Crystal record: Sc2BiSe (R3m)

The starting structure is a calculated one from the Alexandria database (agm005111307).

We optimised the atoms and lattice with plane-wave r2SCAN in VASP, keeping the symmetry. We then ran the hybrid HSE06 (VASP) on the result. For comparison we relaxed it with PBEsol (VASP) and the machine-learned potential PET-OMAD-S.

Computing times, on virtual CPUs of a shared Intel Xeon server
Method | k-points | One run
r2SCAN (VASP) | 11×11×11 | not given
r2SCAN (GPAW) | 11×11×11 | 4.9 min on 8 CPUs
PBEsol (VASP) | 11×11×11 | not given
MS-PBEl (VASP) | 11×11×11 | not given
HSE06 (VASP) | 10×10×10 | not given
PET-OMAD-S | n/a | under 1 s on 1 CPU
One run is the wall time to compute the 4-atom cell from scratch, at fixed geometry with those k-points, plus any analysis of its bands, orbitals and charges, which differs between methods. HSE06 (VASP) takes its exact exchange from every second k-point along each axis.

The Fermi velocity is from interpolated bands, which at times puts it 10 to 20% too low. HSE06 tends to make a metal's bands too wide and its moments too large, so a GGA is often nearer to measurement. The density of states is a broadened average over interpolated bands, and can be 20% or more from the value at the Fermi level itself.

The crystal is trigonal (R3m). Its primitive cell in extended XYZ format, in Å:
4
Lattice="-3.967 0 0 -1.9835 -3.4355 0 1.9835 1.1452 6.988" pbc="T T T"
Sc -3.967 -2.29 6.959
Sc -3.967 -2.29 3.109
Se -1.984 -1.145 1.473
Bi -1.984 -1.145 5.047

Property | r2SCAN | HSE06 | PBEsol | PET-OMAD-S
Formation energy (eV/atom) | −1.252 | n/a | −1.146 | −1.177
Volume per atom (Å³) | 23.81 | n/a | 22.83 | 22.65
Bulk modulus (GPa) | n/a | n/a | n/a | 74
Density of states at E_F (states/eV per atom) | 0.60 | 0.44 | 0.71 | n/a
Highest phonon at Γ (cm⁻¹) | n/a | n/a | 233 | 245
Mean Fermi velocity (10⁵ m/s) | 3.2 | 4.5 | 3.2 | n/a

It has no band gap in r2SCAN, and the states at the Fermi level are mainly Sc d. It has none in HSE06 either.

At 0 K, PBEsol finds no imaginary vibration at the zone centre.